Relaxed structures: V3Pt

A uniaxial stress strained V3Pt along [111]. Positive strain is tensile. The atoms and the rest of the lattice relaxed, so that the only stress is the imposed one.

V3Pt (Pm-3n), -1% uniaxial strain along [111], relaxed in r2SCAN (VASP):
{"group": "R-3c", "cell": {"a": 6.794, "c": 8.21}, "sites": [["Pt", "6b", 0, 0, 0], ["V", "18e", 0, 0.2505, 0.75]]}

V3Pt (Pm-3n), -1% uniaxial strain along [111], relaxed in PBEsol (GPAW):
{"group": "R-3c", "cell": {"a": 6.761, "c": 8.17}, "sites": [["Pt", "6b", 0, 0, 0], ["V", "18e", 0, 0.2508, 0.75]]}

V3Pt (Pm-3n), -2% uniaxial strain along [111], relaxed in r2SCAN (VASP):
{"group": "R-3c", "cell": {"a": 6.817, "c": 8.127}, "sites": [["Pt", "6b", 0, 0, 0], ["V", "18e", 0, 0.2512, 0.75]]}

V3Pt (Pm-3n), -2% uniaxial strain along [111], relaxed in PBEsol (GPAW):
{"group": "R-3c", "cell": {"a": 6.784, "c": 8.087}, "sites": [["Pt", "6b", 0, 0, 0], ["V", "18e", 0, 0.2516, 0.75]]}

V3Pt (Pm-3n), -3% uniaxial strain along [111], relaxed in r2SCAN (VASP):
{"group": "R-3c", "cell": {"a": 6.841, "c": 8.044}, "sites": [["Pt", "6b", 0, 0, 0], ["V", "18e", 0, 0.2517, 0.75]]}

V3Pt (Pm-3n), -3% uniaxial strain along [111], relaxed in PBEsol (GPAW):
{"group": "R-3c", "cell": {"a": 6.808, "c": 8.005}, "sites": [["Pt", "6b", 0, 0, 0], ["V", "18e", 0, 0.2524, 0.75]]}

V3Pt (Pm-3n), -3% uniaxial strain along [111], other dimensions held, relaxed in r2SCAN (VASP):
{"group": "R-3c", "cell": {"a": 6.771, "c": 8.044}, "sites": [["Pt", "6b", 0, 0, 0], ["V", "18e", 0, 0.2515, 0.75]]}

V3Pt (Pm-3n), -3% uniaxial strain along [111], other dimensions held, relaxed in PBEsol (GPAW):
{"group": "R-3c", "cell": {"a": 6.738, "c": 8.005}, "sites": [["Pt", "6b", 0, 0, 0], ["V", "18e", 0, 0.2519, 0.75]]}
